Relaxed structures: Ga8P3As3Sb2

One point defect at a time was put into Ga8P3As3Sb2: Ga vacancy (next to 4 P); Ga vacancy (next to 4 As); As vacancy (site 1 of 2). The perfect cell has 32 atoms. Its lattice was held, and the atoms relaxed.

Ga8P3As3Sb2 (Amm2), relaxed in r2SCAN:
{"group": "Amm2", "cell": {"a": 4.033, "b": 8.068, "c": 22.789}, "sites": [["As", "2b", 0.5, 0, 0.1883], ["As", "4d", 0, 0.2476, 0.8136], ["Ga", "2a", 0, 0, 0.251], ["Ga", "2a", 0, 0, 0.5117], ["Ga", "2a", 0, 0, 0.7522], ["Ga", "2a", 0, 0, 0.9964], ["Ga", "4e", 0.5, 0.2314, 0.1191], ["Ga", "4e", 0.5, 0.2361, 0.8756], ["P", "2b", 0.5, 0, 0.9374], ["P", "4d", 0, 0.2367, 0.0613], ["Sb", "2b", 0.5, 0, 0.4416], ["Sb", "2b", 0.5, 0, 0.6821]]}

A neutral Ga vacancy (next to 4 P) in Ga8P3As3Sb2 (Amm2), 32-atom cell, relaxed in r2SCAN:
{"group": "Imm2", "cell": {"a": 8.066, "b": 8.068, "c": 22.789}, "sites": [["As", "4c", 0.2487, 0, 0.6873], ["As", "4d", 0, 0.2501, 0.3128], ["As", "4d", 0, 0.2511, 0.8148], ["Ga", "2a", 0, 0, 0.0187], ["Ga", "2a", 0, 0, 0.2531], ["Ga", "2a", 0, 0, 0.4931], ["Ga", "2a", 0, 0, 0.751], ["Ga", "2b", 0, 0.5, 0.249], ["Ga", "2b", 0, 0.5, 0.5136], ["Ga", "2b", 0, 0.5, 0.7548], ["Ga", "8e", 0.2448, 0.2689, 0.1167], ["Ga", "8e", 0.2479, 0.2279, 0.3773], ["P", "4c", 0.2474, 0.5, 0.9396], ["P", "4d", 0, 0.2359, 0.561], ["P", "4d", 0, 0.2674, 0.0592], ["Sb", "4c", 0.2465, 0, 0.9403], ["Sb", "4c", 0.248, 0.5, 0.6821]]}

A neutral Ga vacancy (next to 4 P) in Ga8P3As3Sb2 (Amm2), 32-atom cell, relaxed in PBEsol:
{"group": "Imm2", "cell": {"a": 8.045, "b": 8.05, "c": 22.71}, "sites": [["As", "4c", 0.2492, 0.5, 0.6874], ["As", "4d", 0, 0.2486, 0.8149], ["As", "4d", 0, 0.2506, 0.3137], ["Ga", "2a", 0, 0, 0.2496], ["Ga", "2a", 0, 0, 0.5138], ["Ga", "2a", 0, 0, 0.7542], ["Ga", "2b", 0, 0.5, 0.0205], ["Ga", "2b", 0, 0.5, 0.2532], ["Ga", "2b", 0, 0.5, 0.4919], ["Ga", "2b", 0, 0.5, 0.751], ["Ga", "8e", 0.2432, 0.2299, 0.1157], ["Ga", "8e", 0.2486, 0.2749, 0.3782], ["P", "4c", 0.2397, 0, 0.9423], ["P", "4d", 0, 0.2253, 0.0566], ["P", "4d", 0, 0.2653, 0.5607], ["Sb", "4c", 0.2447, 0.5, 0.9404], ["Sb", "4c", 0.2488, 0, 0.6809]]}

A neutral Ga vacancy (next to 4 As) in Ga8P3As3Sb2 (Amm2), 32-atom cell, relaxed in r2SCAN:
{"group": "Imm2", "cell": {"a": 8.066, "b": 8.068, "c": 22.789}, "sites": [["As", "4c", 0.2333, 0, 0.1922], ["As", "4d", 0, 0.2334, 0.3091], ["As", "4d", 0, 0.251, 0.8138], ["Ga", "2a", 0, 0, 0.5122], ["Ga", "2a", 0, 0, 0.755], ["Ga", "2a", 0, 0, 0.9962], ["Ga", "2b", 0, 0.5, 0.0129], ["Ga", "2b", 0, 0.5, 0.2597], ["Ga", "2b", 0, 0.5, 0.4962], ["Ga", "2b", 0, 0.5, 0.7474], ["Ga", "8e", 0.242, 0.267, 0.3735], ["Ga", "8e", 0.2495, 0.2771, 0.6205], ["P", "4c", 0.2498, 0.5, 0.4372], ["P", "4d", 0, 0.2368, 0.0617], ["P", "4d", 0, 0.2622, 0.5613], ["Sb", "4c", 0.2462, 0.5, 0.1818], ["Sb", "4c", 0.249, 0.5, 0.9395]]}

A neutral Ga vacancy (next to 4 As) in Ga8P3As3Sb2 (Amm2), 32-atom cell, relaxed in PBEsol:
{"group": "Imm2", "cell": {"a": 8.045, "b": 8.05, "c": 22.71}, "sites": [["As", "4c", 0.224, 0, 0.1951], ["As", "4d", 0, 0.225, 0.3066], ["As", "4d", 0, 0.2527, 0.8136], ["Ga", "2a", 0, 0, 0.5135], ["Ga", "2a", 0, 0, 0.7548], ["Ga", "2a", 0, 0, 0.9952], ["Ga", "2b", 0, 0.5, 0.0133], ["Ga", "2b", 0, 0.5, 0.2616], ["Ga", "2b", 0, 0.5, 0.496], ["Ga", "2b", 0, 0.5, 0.7459], ["Ga", "8e", 0.2399, 0.2668, 0.3727], ["Ga", "8e", 0.2496, 0.2193, 0.121], ["P", "4c", 0.2488, 0.5, 0.4365], ["P", "4d", 0, 0.2356, 0.0617], ["P", "4d", 0, 0.2638, 0.5622], ["Sb", "4c", 0.244, 0.5, 0.1816], ["Sb", "4c", 0.2496, 0.5, 0.9395]]}

A neutral As vacancy (site 1 of 2) in Ga8P3As3Sb2 (Amm2), 32-atom cell, relaxed in r2SCAN:
31
Lattice="8.0661 0 0 0 -8.0681 0 -4.0331 4.0341 -11.3946" pbc="T T T"
Ga 0 -4.009 -11.362
Ga 4.033 -3.995 -11.307
P -2.005 -3.965 -9.982
P 2.005 -3.965 -9.982
Sb -1.962 0.215 -9.91
Sb 1.962 0.215 -9.91
Ga -2.03 -2.029 -8.602
Ga 2.03 -2.029 -8.602
Ga -1.87 2.382 -8.298
Ga 1.87 2.382 -8.298
As 0 -2.212 -7.207
As 4.033 -2.058 -7.146
As 4.033 2.092 -7.116
Ga 0 -4.684 -6.579
Ga 4.033 0 -5.78
Ga 4.033 -4.034 -5.658
Ga 0 -0.584 -5.397
Sb 1.794 -4.103 -4.358
Sb 6.272 -4.103 -4.358
As 2.051 -0.008 -4.245
As 6.015 -0.008 -4.245
Ga 1.987 -1.98 -2.756
Ga 6.079 -1.98 -2.756
Ga 1.975 -6.113 -2.709
Ga 6.091 -6.113 -2.709
P 4.033 -6.107 -1.421
P 4.033 -1.97 -1.449
P 0 -1.887 -1.388
P 0 -6.063 -1.314
Ga 4.033 -4.022 -0.21
Ga 0 -3.917 -0.115

A neutral As vacancy (site 1 of 2) in Ga8P3As3Sb2 (Amm2), 32-atom cell, relaxed in PBEsol:
31
Lattice="8.0453 0 0 0 -8.0502 0 -4.0226 4.0251 -11.3552" pbc="T T T"
Ga 0 -4.002 -11.322
Ga 4.023 -3.984 -11.263
P -2 -3.962 -9.951
P 2 -3.962 -9.951
Sb -1.954 0.223 -9.863
Sb 1.954 0.223 -9.863
Ga -2.021 -2.03 -8.573
Ga 2.021 -2.03 -8.573
Ga -1.857 2.38 -8.259
Ga 1.857 2.38 -8.259
As 0 -2.239 -7.171
As 4.023 -2.069 -7.118
As 4.023 2.088 -7.098
Ga 0 -4.725 -6.604
Ga 4.023 -0.003 -5.769
Ga 4.023 -4.031 -5.617
Ga 0 -0.597 -5.369
Sb 1.746 -4.074 -4.351
Sb 6.299 -4.074 -4.351
As 2.052 0.006 -4.229
As 5.993 0.006 -4.229
Ga 1.965 -6.08 -2.7
Ga 6.08 -6.08 -2.7
Ga 1.983 -1.963 -2.743
Ga 6.063 -1.963 -2.743
P 4.023 -6.096 -1.422
P 4.023 -1.966 -1.439
P 0 -1.878 -1.38
P 0 -6.049 -1.305
Ga 4.023 -4.021 -0.219
Ga 0 -3.911 -0.123
